Relaxed structures: BaSrO2

A uniaxial stress strained BaSrO2 along [11-20]. Positive strain is tensile. The atoms and the rest of the lattice relaxed, so that the only stress is the imposed one.

BaSrO2 (P-6m2), relaxed in PBEsol (VASP):
{"group": "P-6m2", "cell": {"a": 3.635, "c": 6.366}, "sites": [["Ba", "1e", "2/3", "1/3", 0], ["O", "2h", "1/3", "2/3", 0.2612], ["Sr", "1b", 0, 0, 0.5]]}

BaSrO2 (P-6m2), relaxed in AM05 (SIESTA):
{"group": "P-6m2", "cell": {"a": 3.659, "c": 6.395}, "sites": [["Ba", "1e", "2/3", "1/3", 0], ["O", "2h", "1/3", "2/3", 0.2617], ["Sr", "1b", 0, 0, 0.5]]}

BaSrO2 (P-6m2), -2% uniaxial strain along [11-20], relaxed in PBEsol (VASP):
{"group": "Amm2", "cell": {"a": 6.379, "b": 3.563, "c": 6.356}, "sites": [["Ba", "2a", 0, 0, 0.0004], ["O", "4c", 0.2614, 0, 0.333], ["Sr", "2b", 0.5, 0, 0.6669]]}

BaSrO2 (P-6m2), -2% uniaxial strain along [11-20], relaxed in AM05 (SIESTA):
{"group": "Amm2", "cell": {"a": 6.405, "b": 3.586, "c": 6.396}, "sites": [["Ba", "2a", 0, 0, 0.0002], ["O", "4c", 0.2618, 0, 0.3329], ["Sr", "2b", 0.5, 0, 0.6673]]}

BaSrO2 (P-6m2), -1% uniaxial strain along [11-20], relaxed in PBEsol (VASP):
{"group": "Amm2", "cell": {"a": 6.372, "b": 3.599, "c": 6.327}, "sites": [["Ba", "2a", 0, 0, 0.0002], ["O", "4c", 0.2613, 0, 0.3332], ["Sr", "2b", 0.5, 0, 0.6668]]}

BaSrO2 (P-6m2), -1% uniaxial strain along [11-20], relaxed in AM05 (SIESTA):
{"group": "Amm2", "cell": {"a": 6.4, "b": 3.622, "c": 6.367}, "sites": [["Ba", "2a", 0, 0, 0.0001], ["O", "4c", 0.2618, 0, 0.3331], ["Sr", "2b", 0.5, 0, 0.667]]}

BaSrO2 (P-6m2), +1% uniaxial strain along [11-20], relaxed in PBEsol (VASP):
{"group": "Amm2", "cell": {"a": 6.36, "b": 3.672, "c": 6.267}, "sites": [["Ba", "2a", 0, 0, 0.0002], ["O", "4c", 0.2611, 0, 0.6665], ["Sr", "2b", 0.5, 0, 0.3335]]}

BaSrO2 (P-6m2), +1% uniaxial strain along [11-20], relaxed in AM05 (SIESTA):
{"group": "Amm2", "cell": {"a": 6.39, "b": 3.695, "c": 6.307}, "sites": [["Ba", "2a", 0, 0, 0.0001], ["O", "4c", 0.2616, 0, 0.6664], ["Sr", "2b", 0.5, 0, 0.3337]]}

BaSrO2 (P-6m2), +2% uniaxial strain along [11-20], relaxed in PBEsol (VASP):
{"group": "Amm2", "cell": {"a": 6.355, "b": 3.708, "c": 6.236}, "sites": [["Ba", "2a", 0, 0, 0.0003], ["O", "4c", 0.261, 0, 0.6663], ["Sr", "2b", 0.5, 0, 0.3337]]}

BaSrO2 (P-6m2), +2% uniaxial strain along [11-20], relaxed in AM05 (SIESTA):
{"group": "Amm2", "cell": {"a": 6.386, "b": 3.732, "c": 6.277}, "sites": [["Ba", "2a", 0, 0, 0.0001], ["O", "4c", 0.2614, 0, 0.6662], ["Sr", "2b", 0.5, 0, 0.3341]]}

BaSrO2 (P-6m2), +2% uniaxial strain along [11-20], other dimensions held, relaxed in PBEsol (VASP):
{"group": "Amm2", "cell": {"a": 6.366, "b": 3.708, "c": 6.297}, "sites": [["Ba", "2a", 0, 0, 0], ["O", "4c", 0.2608, 0, 0.6664], ["Sr", "2b", 0.5, 0, 0.3339]]}

BaSrO2 (P-6m2), +2% uniaxial strain along [11-20], other dimensions held, relaxed in AM05 (SIESTA):
{"group": "Amm2", "cell": {"a": 6.395, "b": 3.732, "c": 6.337}, "sites": [["Ba", "2a", 0, 0, 0.9999], ["O", "4c", 0.2613, 0, 0.6663], ["Sr", "2b", 0.5, 0, 0.3342]]}
